Relaxed structures: LaS

In LaS, a fraction x of the S atoms was replaced by Se. Every composition used one cell of 6 atoms with 3 of these sites, and the atoms and the lattice relaxed.

LaSe (Immm), relaxed in PBE (VASP):
{"group": "Immm", "cell": {"a": 4.314, "b": 4.316, "c": 6.104}, "sites": [["La", "2a", 0, 0, 0], ["Se", "2c", 0, 0, 0.5]]}
